Relaxed structures: CoPt3

In CoPt3, every Pt atom was replaced by Ni, Cu or Au. Each began in the structure of CoPt3, and the atoms and the lattice relaxed within its symmetry.

CoPt3 (R-3m), spin-polarized, relaxed in HSE06:
{"group": "R-3m", "cell": {"a": 2.738, "c": 27.08}, "sites": [["Co", "3a", 0, 0, 0], ["Pt", "3b", 0, 0, 0.5], ["Pt", "6c", 0, 0, 0.2559]]}

CoCu3 (R-3m), spin-polarized, relaxed in r2SCAN:
{"group": "R-3m", "cell": {"a": 2.503, "c": 25.064}, "sites": [["Co", "3a", 0, 0, 0], ["Cu", "3b", 0, 0, 0.5], ["Cu", "6c", 0, 0, 0.2498]]}

CoAu3 (R-3m), spin-polarized, unstable to distortion according to a learned potential, relaxed in PBEsol:
{"group": "R-3m", "cell": {"a": 2.822, "c": 27.176}, "sites": [["Au", "3b", 0, 0, 0.5], ["Au", "6c", 0, 0, 0.2567], ["Co", "3a", 0, 0, 0]]}

CoAu3 (R-3m), spin-polarized, unstable to distortion according to a learned potential, relaxed in HSE06:
{"group": "R-3m", "cell": {"a": 2.876, "c": 27.805}, "sites": [["Au", "3b", 0, 0, 0.5], ["Au", "6c", 0, 0, 0.2555], ["Co", "3a", 0, 0, 0]]}

CoCu3 (R-3m), held on the lattice of CoPt3, spin-polarized, relaxed in r2SCAN:
{"group": "R-3m", "cell": {"a": 2.728, "c": 26.862}, "sites": [["Co", "3a", 0, 0, 0], ["Cu", "3b", 0, 0, 0.5], ["Cu", "6c", 0, 0, 0.2505]]}

CoCu3 (R-3m), held on the lattice of CoPt3, spin-polarized, relaxed in PBEsol:
{"group": "R-3m", "cell": {"a": 2.717, "c": 26.498}, "sites": [["Co", "3a", 0, 0, 0], ["Cu", "3b", 0, 0, 0.5], ["Cu", "6c", 0, 0, 0.2517]]}
